Relaxed structures: PtS2

In a sheet of PtS2, every S atom was replaced by Se or Te. Each began in the structure of PtS2, and the atoms and the in-plane lattice relaxed within its symmetry.

A sheet of PtSe2, held on the lattice of PtS2, relaxed in PBE (VASP):
3
Lattice="3.5708 0 0 -1.7854 3.0924 0 0 0 15.4115" pbc="T T F"
Se 0 2.062 6.294
Pt 0 0 7.706
Se 1.785 1.031 9.117
